Computed properties of Zn2SnTe3Se (Cm)

This crystal was built from Zn2SnSe4 (P-42m) by replacing 75% of the Se by Te in an ordered pattern.

Method
We optimised the atoms and lattice with plane-wave r2SCAN, keeping the symmetry. For comparison we relaxed it with the hybrid HSE06 and PBEsol.

Computing times, on virtual CPUs of a shared AMD EPYC server
Method | k-points | One run
r2SCAN | 5×5×5 | 89 s on 1 CPU
PBEsol | 5×5×5 | 55 s on 1 CPU
HSE06 | 3×3×3 | 77 s on 1 CPU
HISS+SOC | 3×3×3 | 3.5 min on 4 CPUs
One run is the wall time to compute the 7-atom cell from scratch, at fixed geometry with those k-points, plus any analysis of its bands, orbitals and charges, which differs between methods. Semilocal runs correct the energies, forces and stresses of HSE06 and HISS+SOC for a coarse k-mesh, and a single run's time leaves them out.

Spin-orbit coupling is left out of the properties listed below, though the crystal holds Te. The HSE06 k-mesh is coarse, which can put its gap about 0.1 eV off.

Structure
The crystal is monoclinic (Cm). Its primitive cell in JSON:
{"lattice_angstrom": [[6.0156, 0.0469, -0.0506], [0.0469, 6.0156, -0.0506], [-0.0507, -0.0507, 5.9251]], "species": ["Zn", "Zn", "Te", "Te", "Te", "Se", "Sn"], "fractional": [[0.991, 0.5077, 0.9942], [0.5077, 0.991, 0.9942], [0.7833, 0.2258, 0.2564], [0.2291, 0.2291, 0.7398], [0.2258, 0.7833, 0.2564], [0.7585, 0.7585, 0.753], [0.5047, 0.5047, 0.506]]}

Zn has 1 Se at 2.49 and 3 Te at 2.65 to 2.66 Å; Sn has 1 Se at 2.59 and 3 Te at 2.77 to 2.78 Å.

Stability
At 0 K, r2SCAN finds no imaginary vibration at the zone centre. Its r2SCAN energy of mixing from Zn2SnSe4 and Zn2SnTe4 in the P-42m structure is +12 meV/atom.

Properties
Property | r2SCAN | HSE06 | PBEsol
Band gap (eV) | 0.18 | 0.63 | 0.00
Formation energy (eV/atom) | −0.434 | −0.459 | −0.303
Volume per atom (Å³) | 30.62 | 30.85 | 29.44
Bulk modulus (GPa) | n/a | n/a | 36
Harmonic-mean hole mass (m_e) | n/a | 0.26 | n/a

The r2SCAN gap is so narrow that the bands may be crossed or inverted.